Relaxed structures: NiSi

In NiSi, one Si atom in 16 was replaced by Cr or Ag. All runs used one cell of 32 atoms, in which the atoms and the lattice relaxed.

Cr substituting for Si in NiSi (P213), 1 in 16, spin-polarized, relaxed in r2SCAN:
{"group": "R3", "cell": {"a": 12.572, "c": 7.842}, "sites": [["Cr", "3a", 0, 0, 0.597], ["Ni", "3a", 0, 0, 0.9189], ["Ni", "9b", 0.0437, 0.6965, 0.7012], ["Ni", "9b", 0.0535, 0.2127, 0.7107], ["Ni", "9b", 0.1386, 0.017, 0.3477], ["Ni", "9b", 0.1507, 0.4501, 0.6992], ["Ni", "9b", 0.1676, 0.8308, 0.2329], ["Si", "9b", 0.0196, 0.8809, 0.1314], ["Si", "9b", 0.022, 0.3873, 0.1368], ["Si", "9b", 0.0341, 0.8229, 0.4729], ["Si", "9b", 0.1643, 0.8298, 0.9309], ["Si", "9b", 0.1901, 0.7156, 0.4642]]}

Cr substituting for Si in NiSi (P213), 1 in 16, spin-polarized, relaxed in PBEsol:
{"group": "R3", "cell": {"a": 12.56, "c": 7.849}, "sites": [["Cr", "3a", 0, 0, 0.5967], ["Ni", "3a", 0, 0, 0.9193], ["Ni", "9b", 0.0415, 0.6957, 0.7036], ["Ni", "9b", 0.0531, 0.213, 0.711], ["Ni", "9b", 0.1377, 0.0174, 0.3463], ["Ni", "9b", 0.1508, 0.45, 0.6987], ["Ni", "9b", 0.1671, 0.8311, 0.2334], ["Si", "9b", 0.0198, 0.8806, 0.1305], ["Si", "9b", 0.023, 0.3879, 0.1365], ["Si", "9b", 0.0334, 0.8247, 0.4757], ["Si", "9b", 0.1641, 0.8293, 0.9304], ["Si", "9b", 0.1898, 0.1409, 0.7951]]}

Cr substituting for Si in NiSi (P213), 1 in 16, spin-polarized, relaxed in r2SCAN+rVV10:
{"group": "R3", "cell": {"a": 12.546, "c": 7.823}, "sites": [["Cr", "3a", 0, 0, 0.5969], ["Ni", "3a", 0, 0, 0.9186], ["Ni", "9b", 0.0437, 0.6966, 0.7012], ["Ni", "9b", 0.0535, 0.2124, 0.7105], ["Ni", "9b", 0.1386, 0.0171, 0.348], ["Ni", "9b", 0.1506, 0.45, 0.6993], ["Ni", "9b", 0.1676, 0.8308, 0.233], ["Si", "9b", 0.0195, 0.8809, 0.1315], ["Si", "9b", 0.0218, 0.3872, 0.1368], ["Si", "9b", 0.0341, 0.8228, 0.4728], ["Si", "9b", 0.1643, 0.8298, 0.9309], ["Si", "9b", 0.1901, 0.7157, 0.4642]]}

Cr substituting for Si in NiSi (P213), 1 in 16, spin-polarized, relaxed in HSE06:
{"group": "R3", "cell": {"a": 12.572, "c": 7.838}, "sites": [["Cr", "3a", 0, 0, 0.5963], ["Ni", "3a", 0, 0, 0.9195], ["Ni", "9b", 0.0439, 0.6967, 0.7012], ["Ni", "9b", 0.0532, 0.213, 0.7108], ["Ni", "9b", 0.1397, 0.0157, 0.3486], ["Ni", "9b", 0.1521, 0.4507, 0.6991], ["Ni", "9b", 0.1675, 0.8303, 0.2308], ["Si", "9b", 0.0195, 0.8814, 0.1328], ["Si", "9b", 0.0211, 0.3862, 0.1377], ["Si", "9b", 0.0342, 0.8215, 0.4715], ["Si", "9b", 0.1644, 0.8301, 0.9305], ["Si", "9b", 0.1892, 0.7154, 0.4648]]}

Cr substituting for Si in NiSi (P213), 1 in 16, spin-polarized, relaxed in HSEsol:
{"group": "R3", "cell": {"a": 12.481, "c": 7.772}, "sites": [["Cr", "3a", 0, 0, 0.5964], ["Ni", "3a", 0, 0, 0.9195], ["Ni", "9b", 0.0442, 0.6968, 0.7008], ["Ni", "9b", 0.0531, 0.2126, 0.71], ["Ni", "9b", 0.1399, 0.0162, 0.3493], ["Ni", "9b", 0.1519, 0.4505, 0.6992], ["Ni", "9b", 0.1674, 0.8304, 0.2315], ["Si", "9b", 0.0196, 0.8816, 0.1332], ["Si", "9b", 0.021, 0.3859, 0.1375], ["Si", "9b", 0.034, 0.8215, 0.4715], ["Si", "9b", 0.1643, 0.8303, 0.9305], ["Si", "9b", 0.1894, 0.7153, 0.4645]]}

Ag substituting for Si in NiSi (P213), 1 in 16, relaxed in r2SCAN:
{"group": "R3", "cell": {"a": 12.614, "c": 7.842}, "sites": [["Ag", "3a", 0, 0, 0.5956], ["Ni", "3a", 0, 0, 0.9191], ["Ni", "9b", 0.0453, 0.6987, 0.7004], ["Ni", "9b", 0.055, 0.2148, 0.7115], ["Ni", "9b", 0.141, 0.0165, 0.3477], ["Ni", "9b", 0.151, 0.4516, 0.6981], ["Ni", "9b", 0.167, 0.8304, 0.2318], ["Si", "9b", 0.019, 0.8809, 0.133], ["Si", "9b", 0.0215, 0.3867, 0.1373], ["Si", "9b", 0.0347, 0.8202, 0.4694], ["Si", "9b", 0.1636, 0.8292, 0.9313], ["Si", "9b", 0.1884, 0.7171, 0.4679]]}

Ag substituting for Si in NiSi (P213), 1 in 16, relaxed in PBEsol:
{"group": "R3", "cell": {"a": 12.612, "c": 7.846}, "sites": [["Ag", "3a", 0, 0, 0.5957], ["Ni", "3a", 0, 0, 0.9187], ["Ni", "9b", 0.0452, 0.6988, 0.7007], ["Ni", "9b", 0.055, 0.2148, 0.7112], ["Ni", "9b", 0.141, 0.0168, 0.3479], ["Ni", "9b", 0.1512, 0.4515, 0.6978], ["Ni", "9b", 0.1667, 0.8306, 0.2321], ["Si", "9b", 0.0192, 0.8813, 0.1331], ["Si", "9b", 0.0219, 0.3865, 0.1372], ["Si", "9b", 0.0344, 0.8204, 0.4703], ["Si", "9b", 0.1635, 0.8292, 0.9311], ["Si", "9b", 0.1893, 0.7173, 0.4671]]}

Ag substituting for Si in NiSi (P213), 1 in 16, relaxed in r2SCAN+rVV10:
{"group": "R3", "cell": {"a": 12.587, "c": 7.822}, "sites": [["Ag", "3a", 0, 0, 0.5956], ["Ni", "3a", 0, 0, 0.919], ["Ni", "9b", 0.0454, 0.6987, 0.7002], ["Ni", "9b", 0.0549, 0.2145, 0.7113], ["Ni", "9b", 0.141, 0.0165, 0.3479], ["Ni", "9b", 0.1508, 0.4515, 0.6982], ["Ni", "9b", 0.167, 0.8305, 0.232], ["Si", "9b", 0.0189, 0.8809, 0.133], ["Si", "9b", 0.0215, 0.3866, 0.1372], ["Si", "9b", 0.0346, 0.8202, 0.4695], ["Si", "9b", 0.1637, 0.8293, 0.9313], ["Si", "9b", 0.1885, 0.7171, 0.4678]]}

Ag substituting for Si in NiSi (P213), 1 in 16, relaxed in HSE06:
{"group": "R3", "cell": {"a": 12.607, "c": 7.837}, "sites": [["Ag", "3a", 0, 0, 0.5958], ["Ni", "3a", 0, 0, 0.9206], ["Ni", "9b", 0.0446, 0.6985, 0.7009], ["Ni", "9b", 0.0542, 0.2151, 0.7115], ["Ni", "9b", 0.1416, 0.0151, 0.3484], ["Ni", "9b", 0.1526, 0.4521, 0.6979], ["Ni", "9b", 0.1668, 0.8298, 0.2297], ["Si", "9b", 0.0191, 0.8812, 0.1339], ["Si", "9b", 0.021, 0.3856, 0.1381], ["Si", "9b", 0.0347, 0.8199, 0.4693], ["Si", "9b", 0.1638, 0.8295, 0.9307], ["Si", "9b", 0.1883, 0.7164, 0.4674]]}

Ag substituting for Si in NiSi (P213), 1 in 16, relaxed in HSEsol:
{"group": "R3", "cell": {"a": 12.517, "c": 7.767}, "sites": [["Ag", "3a", 0, 0, 0.5955], ["Ni", "3a", 0, 0, 0.9202], ["Ni", "9b", 0.0449, 0.6985, 0.7004], ["Ni", "9b", 0.0543, 0.2146, 0.7108], ["Ni", "9b", 0.1419, 0.0157, 0.349], ["Ni", "9b", 0.1523, 0.4518, 0.698], ["Ni", "9b", 0.1667, 0.8301, 0.2306], ["Si", "9b", 0.019, 0.8814, 0.1342], ["Si", "9b", 0.0207, 0.3853, 0.1379], ["Si", "9b", 0.0343, 0.8199, 0.4694], ["Si", "9b", 0.1637, 0.8297, 0.9307], ["Si", "9b", 0.1884, 0.7164, 0.4671]]}
